Relaxed structures: Ta5VSn2

In Ta5VSn2, one V atom in 4 was replaced by Mn or Mo. All runs used one cell of 32 atoms, in which the atoms and the lattice relaxed.

Ta5VSn2 (P-4m2), relaxed in r2SCAN+rVV10:
{"group": "P-4m2", "cell": {"a": 5.247, "c": 5.189}, "sites": [["Sn", "2g", 0, 0.5, 0.7417], ["Ta", "1a", 0, 0, 0], ["Ta", "4k", 0.2509, 0.5, 0.245], ["V", "1d", 0, 0, 0.5]]}

Mn substituting for V in Ta5VSn2 (P-4m2), 1 in 4, spin-polarized, relaxed in r2SCAN:
{"group": "I-4m2", "cell": {"a": 10.527, "c": 10.434}, "sites": [["Mn", "2b", 0, 0, 0.5], ["Sn", "8i", 0, 0.2504, 0.8794], ["Sn", "8i", 0, 0.2508, 0.379], ["Ta", "2c", 0, 0.5, 0.25], ["Ta", "2d", 0, 0.5, 0.75], ["Ta", "4e", 0, 0, 0.2453], ["Ta", "16j", 0.1253, 0.2496, 0.1285], ["Ta", "16j", 0.1257, 0.251, 0.6288], ["V", "2a", 0, 0, 0], ["V", "4f", 0, 0.5, 0.0008]]}

Mn substituting for V in Ta5VSn2 (P-4m2), 1 in 4, spin-polarized, relaxed in PBEsol:
{"group": "I-4m2", "cell": {"a": 10.45, "c": 10.321}, "sites": [["Mn", "2b", 0, 0, 0.5], ["Sn", "8i", 0, 0.2494, 0.8794], ["Sn", "8i", 0, 0.2496, 0.3796], ["Ta", "2c", 0, 0.5, 0.25], ["Ta", "2d", 0, 0.5, 0.75], ["Ta", "4e", 0, 0, 0.2527], ["Ta", "16j", 0.1256, 0.2504, 0.6277], ["Ta", "16j", 0.1257, 0.2498, 0.1281], ["V", "2a", 0, 0, 0], ["V", "4f", 0, 0.5, 0.001]]}

Mn substituting for V in Ta5VSn2 (P-4m2), 1 in 4, spin-polarized, relaxed in r2SCAN+rVV10:
{"group": "I-4m2", "cell": {"a": 10.494, "c": 10.398}, "sites": [["Mn", "2b", 0, 0, 0.5], ["Sn", "8i", 0, 0.2503, 0.8793], ["Sn", "8i", 0, 0.2507, 0.3788], ["Ta", "2c", 0, 0.5, 0.25], ["Ta", "2d", 0, 0.5, 0.75], ["Ta", "4e", 0, 0, 0.2458], ["Ta", "16j", 0.1254, 0.2497, 0.1282], ["Ta", "16j", 0.1257, 0.2509, 0.6285], ["V", "2a", 0, 0, 0], ["V", "4f", 0, 0.5, 0.0008]]}

Mo substituting for V in Ta5VSn2 (P-4m2), 1 in 4, relaxed in r2SCAN:
{"group": "I-4m2", "cell": {"a": 10.527, "c": 10.431}, "sites": [["Mo", "2b", 0, 0, 0.5], ["Sn", "8i", 0, 0.25, 0.8788], ["Sn", "8i", 0, 0.2517, 0.378], ["Ta", "2c", 0, 0.5, 0.25], ["Ta", "2d", 0, 0.5, 0.75], ["Ta", "4e", 0, 0, 0.2501], ["Ta", "16j", 0.1252, 0.2504, 0.627], ["Ta", "16j", 0.1257, 0.2496, 0.127], ["V", "2a", 0, 0, 0], ["V", "4f", 0, 0.5, 0.5002]]}

Mo substituting for V in Ta5VSn2 (P-4m2), 1 in 4, relaxed in PBEsol:
{"group": "I-4m2", "cell": {"a": 10.464, "c": 10.359}, "sites": [["Mo", "2b", 0, 0, 0.5], ["Sn", "8i", 0, 0.2501, 0.8791], ["Sn", "8i", 0, 0.2517, 0.3784], ["Ta", "2c", 0, 0.5, 0.25], ["Ta", "2d", 0, 0.5, 0.75], ["Ta", "4e", 0, 0, 0.2496], ["Ta", "16j", 0.1252, 0.2503, 0.6272], ["Ta", "16j", 0.1257, 0.2496, 0.1272], ["V", "2a", 0, 0, 0], ["V", "4f", 0, 0.5, 0.5001]]}

Mo substituting for V in Ta5VSn2 (P-4m2), 1 in 4, relaxed in r2SCAN+rVV10:
{"group": "I-4m2", "cell": {"a": 10.494, "c": 10.401}, "sites": [["Mo", "2b", 0, 0, 0.5], ["Sn", "8i", 0, 0.25, 0.8788], ["Sn", "8i", 0, 0.2517, 0.3779], ["Ta", "2c", 0, 0.5, 0.25], ["Ta", "2d", 0, 0.5, 0.75], ["Ta", "4e", 0, 0, 0.25], ["Ta", "16j", 0.1252, 0.2504, 0.6269], ["Ta", "16j", 0.1257, 0.2496, 0.1269], ["V", "2a", 0, 0, 0], ["V", "4f", 0, 0.5, 0.5001]]}
